Relaxed structures: TiTa2NbC4

In TiTa2NbC4, every Ta atom was replaced by Mo, Hf or W. Each began in the structure of TiTa2NbC4, and the atoms and the lattice relaxed within its symmetry.

TiTa2NbC4 (Pmm2), relaxed in PBEsol (our DFT code):
{"group": "Pmm2", "cell": {"a": 3.118, "b": 4.414, "c": 6.234}, "sites": [["C", "1b", 0, 0.5, 0.0029], ["C", "1b", 0, 0.5, 0.4975], ["C", "1c", 0.5, 0, 0.253], ["C", "1c", 0.5, 0, 0.7463], ["Nb", "1d", 0.5, 0.5, 0.7461], ["Ta", "1a", 0, 0, 0.9979], ["Ta", "1d", 0.5, 0.5, 0.2547], ["Ti", "1a", 0, 0, 0.5017]]}

TiTa2NbC4 (Pmm2), relaxed in LDA (VASP):
{"group": "Pmm2", "cell": {"a": 3.104, "b": 4.396, "c": 6.207}, "sites": [["C", "1b", 0, 0.5, 0.0024], ["C", "1b", 0, 0.5, 0.498], ["C", "1c", 0.5, 0, 0.2536], ["C", "1c", 0.5, 0, 0.7458], ["Nb", "1d", 0.5, 0.5, 0.746], ["Ta", "1a", 0, 0, 0.9981], ["Ta", "1d", 0.5, 0.5, 0.2547], ["Ti", "1a", 0, 0, 0.5015]]}

TiTa2NbC4 (Pmm2), relaxed in optPBE-vdW (VASP):
{"group": "Pmm2", "cell": {"a": 3.155, "b": 4.466, "c": 6.309}, "sites": [["C", "1b", 0, 0.5, 0.0029], ["C", "1b", 0, 0.5, 0.4974], ["C", "1c", 0.5, 0, 0.2525], ["C", "1c", 0.5, 0, 0.7468], ["Nb", "1d", 0.5, 0.5, 0.7457], ["Ta", "1a", 0, 0, 0.9975], ["Ta", "1d", 0.5, 0.5, 0.2552], ["Ti", "1a", 0, 0, 0.5021]]}

TiTa2NbC4 (Pmm2), relaxed in r2SCAN+SOC (our DFT code):
{"group": "Pmm2", "cell": {"a": 3.136, "b": 4.441, "c": 6.272}, "sites": [["C", "1b", 0, 0.5, 0.0038], ["C", "1b", 0, 0.5, 0.4964], ["C", "1c", 0.5, 0, 0.2518], ["C", "1c", 0.5, 0, 0.7475], ["Nb", "1d", 0.5, 0.5, 0.7457], ["Ta", "1a", 0, 0, 0.9975], ["Ta", "1d", 0.5, 0.5, 0.2552], ["Ti", "1a", 0, 0, 0.5021]]}

TiTa2NbC4 (Pmm2), relaxed in HSE06 (our DFT code):
{"group": "Pmm2", "cell": {"a": 3.122, "b": 4.431, "c": 6.235}, "sites": [["C", "1b", 0, 0.5, 0.0021], ["C", "1b", 0, 0.5, 0.4982], ["C", "1c", 0.5, 0, 0.2537], ["C", "1c", 0.5, 0, 0.7458], ["Nb", "1d", 0.5, 0.5, 0.7473], ["Ta", "1a", 0, 0, 0.9983], ["Ta", "1d", 0.5, 0.5, 0.2536], ["Ti", "1a", 0, 0, 0.5011]]}

TiTa2NbC4 (Pmm2), relaxed in HISS (our DFT code):
{"group": "Pmm2", "cell": {"a": 3.111, "b": 4.416, "c": 6.218}, "sites": [["C", "1b", 0, 0.5, 0.0022], ["C", "1b", 0, 0.5, 0.4981], ["C", "1c", 0.5, 0, 0.2538], ["C", "1c", 0.5, 0, 0.7456], ["Nb", "1d", 0.5, 0.5, 0.7472], ["Ta", "1a", 0, 0, 0.9983], ["Ta", "1d", 0.5, 0.5, 0.2536], ["Ti", "1a", 0, 0, 0.5011]]}

TiMo2NbC4 (Pmm2), unstable to distortion according to a learned potential, relaxed in PBEsol (our DFT code):
{"group": "Pmm2", "cell": {"a": 3.073, "b": 4.343, "c": 6.159}, "sites": [["C", "1b", 0, 0.5, 0.0044], ["C", "1b", 0, 0.5, 0.4973], ["C", "1c", 0.5, 0, 0.2523], ["C", "1c", 0.5, 0, 0.7453], ["Mo", "1a", 0, 0, 0.9987], ["Mo", "1d", 0.5, 0.5, 0.2562], ["Nb", "1d", 0.5, 0.5, 0.7474], ["Ti", "1a", 0, 0, 0.4984]]}

TiMo2NbC4 (Pmm2), unstable to distortion according to a learned potential, relaxed in LDA (VASP):
{"group": "Pmm2", "cell": {"a": 3.06, "b": 4.324, "c": 6.133}, "sites": [["C", "1b", 0, 0.5, 0.0041], ["C", "1b", 0, 0.5, 0.4974], ["C", "1c", 0.5, 0, 0.2527], ["C", "1c", 0.5, 0, 0.7451], ["Mo", "1a", 0, 0, 0.999], ["Mo", "1d", 0.5, 0.5, 0.2565], ["Nb", "1d", 0.5, 0.5, 0.7469], ["Ti", "1a", 0, 0, 0.4983]]}

TiMo2NbC4 (Pmm2), unstable to distortion according to a learned potential, relaxed in optPBE-vdW (VASP):
{"group": "Pmm2", "cell": {"a": 3.112, "b": 4.395, "c": 6.237}, "sites": [["C", "1b", 0, 0.5, 0.0034], ["C", "1b", 0, 0.5, 0.4979], ["C", "1c", 0.5, 0, 0.2526], ["C", "1c", 0.5, 0, 0.7451], ["Mo", "1a", 0, 0, 0.9993], ["Mo", "1d", 0.5, 0.5, 0.2567], ["Nb", "1d", 0.5, 0.5, 0.7468], ["Ti", "1a", 0, 0, 0.498]]}

TiMo2NbC4 (Pmm2), unstable to distortion according to a learned potential, relaxed in r2SCAN+SOC (our DFT code):
{"group": "Pmm2", "cell": {"a": 3.096, "b": 4.369, "c": 6.206}, "sites": [["C", "1b", 0, 0.5, 0.0035], ["C", "1b", 0, 0.5, 0.4977], ["C", "1c", 0.5, 0, 0.2526], ["C", "1c", 0.5, 0, 0.7452], ["Mo", "1a", 0, 0, 0.9995], ["Mo", "1d", 0.5, 0.5, 0.257], ["Nb", "1d", 0.5, 0.5, 0.7466], ["Ti", "1a", 0, 0, 0.4978]]}

TiMo2NbC4 (Pmm2), unstable to distortion according to a learned potential, relaxed in HSE06 (our DFT code):
{"group": "Pmm2", "cell": {"a": 3.071, "b": 4.341, "c": 6.164}, "sites": [["C", "1b", 0, 0.5, 0.003], ["C", "1b", 0, 0.5, 0.4978], ["C", "1c", 0.5, 0, 0.2539], ["C", "1c", 0.5, 0, 0.7446], ["Mo", "1a", 0, 0, 0.0006], ["Mo", "1d", 0.5, 0.5, 0.255], ["Nb", "1d", 0.5, 0.5, 0.7479], ["Ti", "1a", 0, 0, 0.4973]]}

TiMo2NbC4 (Pmm2), unstable to distortion according to a learned potential, relaxed in HISS (our DFT code):
{"group": "Pmm2", "cell": {"a": 3.06, "b": 4.323, "c": 6.143}, "sites": [["C", "1b", 0, 0.5, 0.0025], ["C", "1b", 0, 0.5, 0.498], ["C", "1c", 0.5, 0, 0.2546], ["C", "1c", 0.5, 0, 0.7443], ["Mo", "1a", 0, 0, 0.0017], ["Mo", "1d", 0.5, 0.5, 0.2533], ["Nb", "1d", 0.5, 0.5, 0.7485], ["Ti", "1a", 0, 0, 0.4971]]}

TiHf2NbC4 (Pmm2), relaxed in PBEsol (our DFT code):
{"group": "Pmm2", "cell": {"a": 3.175, "b": 4.498, "c": 6.356}, "sites": [["C", "1b", 0, 0.5, 0.5061], ["C", "1b", 0, 0.5, 0.9942], ["C", "1c", 0.5, 0, 0.2589], ["C", "1c", 0.5, 0, 0.7406], ["Hf", "1a", 0, 0, 0.9985], ["Hf", "1d", 0.5, 0.5, 0.2542], ["Nb", "1d", 0.5, 0.5, 0.7465], ["Ti", "1a", 0, 0, 0.5009]]}

TiHf2NbC4 (Pmm2), relaxed in LDA (VASP):
{"group": "Pmm2", "cell": {"a": 3.157, "b": 4.473, "c": 6.319}, "sites": [["C", "1b", 0, 0.5, 0.506], ["C", "1b", 0, 0.5, 0.9944], ["C", "1c", 0.5, 0, 0.2589], ["C", "1c", 0.5, 0, 0.7406], ["Hf", "1a", 0, 0, 0.9986], ["Hf", "1d", 0.5, 0.5, 0.2542], ["Nb", "1d", 0.5, 0.5, 0.7465], ["Ti", "1a", 0, 0, 0.5008]]}

TiHf2NbC4 (Pmm2), relaxed in optPBE-vdW (VASP):
{"group": "Pmm2", "cell": {"a": 3.213, "b": 4.551, "c": 6.432}, "sites": [["C", "1b", 0, 0.5, 0.5062], ["C", "1b", 0, 0.5, 0.9943], ["C", "1c", 0.5, 0, 0.2583], ["C", "1c", 0.5, 0, 0.741], ["Hf", "1a", 0, 0, 0.9985], ["Hf", "1d", 0.5, 0.5, 0.2544], ["Nb", "1d", 0.5, 0.5, 0.7463], ["Ti", "1a", 0, 0, 0.501]]}

TiHf2NbC4 (Pmm2), relaxed in r2SCAN+SOC (our DFT code):
{"group": "Pmm2", "cell": {"a": 3.197, "b": 4.528, "c": 6.4}, "sites": [["C", "1b", 0, 0.5, 0.5059], ["C", "1b", 0, 0.5, 0.9944], ["C", "1c", 0.5, 0, 0.2582], ["C", "1c", 0.5, 0, 0.7413], ["Hf", "1a", 0, 0, 0.9987], ["Hf", "1d", 0.5, 0.5, 0.2543], ["Nb", "1d", 0.5, 0.5, 0.7464], ["Ti", "1a", 0, 0, 0.5008]]}

TiHf2NbC4 (Pmm2), relaxed in HSE06 (our DFT code):
{"group": "Pmm2", "cell": {"a": 3.185, "b": 4.527, "c": 6.377}, "sites": [["C", "1b", 0, 0.5, 0.5074], ["C", "1b", 0, 0.5, 0.993], ["C", "1c", 0.5, 0, 0.26], ["C", "1c", 0.5, 0, 0.7396], ["Hf", "1a", 0, 0, 0.9984], ["Hf", "1d", 0.5, 0.5, 0.2542], ["Nb", "1d", 0.5, 0.5, 0.7465], ["Ti", "1a", 0, 0, 0.5008]]}

TiHf2NbC4 (Pmm2), relaxed in HISS (our DFT code):
{"group": "Pmm2", "cell": {"a": 3.177, "b": 4.515, "c": 6.36}, "sites": [["C", "1b", 0, 0.5, 0.5077], ["C", "1b", 0, 0.5, 0.9926], ["C", "1c", 0.5, 0, 0.2603], ["C", "1c", 0.5, 0, 0.7394], ["Hf", "1a", 0, 0, 0.9986], ["Hf", "1d", 0.5, 0.5, 0.2542], ["Nb", "1d", 0.5, 0.5, 0.7465], ["Ti", "1a", 0, 0, 0.5007]]}

TiW2NbC4 (Pmm2), relaxed in r2SCAN (our DFT code):
{"group": "Pmm2", "cell": {"a": 3.097, "b": 4.369, "c": 6.206}, "sites": [["C", "1b", 0, 0.5, 0.0053], ["C", "1b", 0, 0.5, 0.495], ["C", "1c", 0.5, 0, 0.2512], ["C", "1c", 0.5, 0, 0.7479], ["Nb", "1d", 0.5, 0.5, 0.7448], ["Ti", "1a", 0, 0, 0.4996], ["W", "1a", 0, 0, 0.9981], ["W", "1d", 0.5, 0.5, 0.2581]]}

TiW2NbC4 (Pmm2), relaxed in PBEsol (our DFT code):
{"group": "Pmm2", "cell": {"a": 3.079, "b": 4.347, "c": 6.166}, "sites": [["C", "1b", 0, 0.5, 0.0052], ["C", "1b", 0, 0.5, 0.4954], ["C", "1c", 0.5, 0, 0.2516], ["C", "1c", 0.5, 0, 0.7473], ["Nb", "1d", 0.5, 0.5, 0.7457], ["Ti", "1a", 0, 0, 0.5], ["W", "1a", 0, 0, 0.9978], ["W", "1d", 0.5, 0.5, 0.257]]}

TiW2NbC4 (Pmm2), relaxed in LDA (VASP):
{"group": "Pmm2", "cell": {"a": 3.067, "b": 4.329, "c": 6.142}, "sites": [["C", "1b", 0, 0.5, 0.0047], ["C", "1b", 0, 0.5, 0.4958], ["C", "1c", 0.5, 0, 0.2521], ["C", "1c", 0.5, 0, 0.7468], ["Nb", "1d", 0.5, 0.5, 0.7454], ["Ti", "1a", 0, 0, 0.5002], ["W", "1a", 0, 0, 0.9977], ["W", "1d", 0.5, 0.5, 0.2573]]}

TiW2NbC4 (Pmm2), relaxed in optPBE-vdW (VASP):
{"group": "Pmm2", "cell": {"a": 3.117, "b": 4.397, "c": 6.243}, "sites": [["C", "1b", 0, 0.5, 0.0048], ["C", "1b", 0, 0.5, 0.4956], ["C", "1c", 0.5, 0, 0.2516], ["C", "1c", 0.5, 0, 0.7473], ["Nb", "1d", 0.5, 0.5, 0.7449], ["Ti", "1a", 0, 0, 0.5002], ["W", "1a", 0, 0, 0.9975], ["W", "1d", 0.5, 0.5, 0.258]]}

TiW2NbC4 (Pmm2), relaxed in r2SCAN+SOC (our DFT code):
{"group": "Pmm2", "cell": {"a": 3.098, "b": 4.367, "c": 6.207}, "sites": [["C", "1b", 0, 0.5, 0.0053], ["C", "1b", 0, 0.5, 0.4949], ["C", "1c", 0.5, 0, 0.2513], ["C", "1c", 0.5, 0, 0.748], ["Nb", "1d", 0.5, 0.5, 0.7446], ["Ti", "1a", 0, 0, 0.4996], ["W", "1a", 0, 0, 0.9981], ["W", "1d", 0.5, 0.5, 0.2582]]}

TiW2NbC4 (Pmm2), relaxed in HSE06 (our DFT code):
{"group": "Pmm2", "cell": {"a": 3.075, "b": 4.344, "c": 6.18}, "sites": [["C", "1b", 0, 0.5, 0.0043], ["C", "1b", 0, 0.5, 0.4961], ["C", "1c", 0.5, 0, 0.253], ["C", "1c", 0.5, 0, 0.7462], ["Nb", "1d", 0.5, 0.5, 0.7451], ["Ti", "1a", 0, 0, 0.4994], ["W", "1a", 0, 0, 0.9982], ["W", "1d", 0.5, 0.5, 0.2578]]}

TiW2NbC4 (Pmm2), relaxed in HISS (our DFT code):
{"group": "Pmm2", "cell": {"a": 3.063, "b": 4.327, "c": 6.16}, "sites": [["C", "1b", 0, 0.5, 0.0042], ["C", "1b", 0, 0.5, 0.4961], ["C", "1c", 0.5, 0, 0.2533], ["C", "1c", 0.5, 0, 0.7461], ["Nb", "1d", 0.5, 0.5, 0.7453], ["Ti", "1a", 0, 0, 0.4992], ["W", "1a", 0, 0, 0.9987], ["W", "1d", 0.5, 0.5, 0.2571]]}

TiHf2NbC4 (Pmm2), held on the lattice of TiTa2NbC4, relaxed in r2SCAN (our DFT code):
{"group": "Pmm2", "cell": {"a": 3.137, "b": 4.441, "c": 6.274}, "sites": [["C", "1b", 0, 0.5, 0.5057], ["C", "1b", 0, 0.5, 0.9946], ["C", "1c", 0.5, 0, 0.2592], ["C", "1c", 0.5, 0, 0.7404], ["Hf", "1a", 0, 0, 0.9988], ["Hf", "1d", 0.5, 0.5, 0.2542], ["Nb", "1d", 0.5, 0.5, 0.7465], ["Ti", "1a", 0, 0, 0.5006]]}

TiHf2NbC4 (Pmm2), held on the lattice of TiTa2NbC4, relaxed in PBEsol (our DFT code):
{"group": "Pmm2", "cell": {"a": 3.118, "b": 4.414, "c": 6.234}, "sites": [["C", "1b", 0, 0.5, 0.5057], ["C", "1b", 0, 0.5, 0.9946], ["C", "1c", 0.5, 0, 0.2597], ["C", "1c", 0.5, 0, 0.74], ["Hf", "1a", 0, 0, 0.9986], ["Hf", "1d", 0.5, 0.5, 0.254], ["Nb", "1d", 0.5, 0.5, 0.7467], ["Ti", "1a", 0, 0, 0.5007]]}

TiHf2NbC4 (Pmm2), held on the lattice of TiTa2NbC4, relaxed in LDA (VASP):
{"group": "Pmm2", "cell": {"a": 3.104, "b": 4.396, "c": 6.207}, "sites": [["C", "1b", 0, 0.5, 0.5057], ["C", "1b", 0, 0.5, 0.9946], ["C", "1c", 0.5, 0, 0.2598], ["C", "1c", 0.5, 0, 0.7399], ["Hf", "1a", 0, 0, 0.9987], ["Hf", "1d", 0.5, 0.5, 0.254], ["Nb", "1d", 0.5, 0.5, 0.7467], ["Ti", "1a", 0, 0, 0.5007]]}

TiHf2NbC4 (Pmm2), held on the lattice of TiTa2NbC4, relaxed in optPBE-vdW (VASP):
{"group": "Pmm2", "cell": {"a": 3.155, "b": 4.466, "c": 6.309}, "sites": [["C", "1b", 0, 0.5, 0.506], ["C", "1b", 0, 0.5, 0.9945], ["C", "1c", 0.5, 0, 0.2593], ["C", "1c", 0.5, 0, 0.7402], ["Hf", "1a", 0, 0, 0.9986], ["Hf", "1d", 0.5, 0.5, 0.2542], ["Nb", "1d", 0.5, 0.5, 0.7465], ["Ti", "1a", 0, 0, 0.5008]]}

TiHf2NbC4 (Pmm2), held on the lattice of TiTa2NbC4, relaxed in r2SCAN+SOC (our DFT code):
{"group": "Pmm2", "cell": {"a": 3.136, "b": 4.441, "c": 6.272}, "sites": [["C", "1b", 0, 0.5, 0.5055], ["C", "1b", 0, 0.5, 0.9948], ["C", "1c", 0.5, 0, 0.2591], ["C", "1c", 0.5, 0, 0.7406], ["Hf", "1a", 0, 0, 0.9988], ["Hf", "1d", 0.5, 0.5, 0.2541], ["Nb", "1d", 0.5, 0.5, 0.7465], ["Ti", "1a", 0, 0, 0.5006]]}

TiHf2NbC4 (Pmm2), held on the lattice of TiTa2NbC4, relaxed in HSE06 (our DFT code):
{"group": "Pmm2", "cell": {"a": 3.121, "b": 4.431, "c": 6.235}, "sites": [["C", "1b", 0, 0.5, 0.5069], ["C", "1b", 0, 0.5, 0.9934], ["C", "1c", 0.5, 0, 0.2608], ["C", "1c", 0.5, 0, 0.739], ["Hf", "1a", 0, 0, 0.9987], ["Hf", "1d", 0.5, 0.5, 0.2539], ["Nb", "1d", 0.5, 0.5, 0.7467], ["Ti", "1a", 0, 0, 0.5005]]}

TiHf2NbC4 (Pmm2), held on the lattice of TiTa2NbC4, relaxed in HISS (our DFT code):
{"group": "Pmm2", "cell": {"a": 3.111, "b": 4.416, "c": 6.218}, "sites": [["C", "1b", 0, 0.5, 0.5071], ["C", "1b", 0, 0.5, 0.9931], ["C", "1c", 0.5, 0, 0.261], ["C", "1c", 0.5, 0, 0.7388], ["Hf", "1a", 0, 0, 0.9989], ["Hf", "1d", 0.5, 0.5, 0.2539], ["Nb", "1d", 0.5, 0.5, 0.7467], ["Ti", "1a", 0, 0, 0.5004]]}
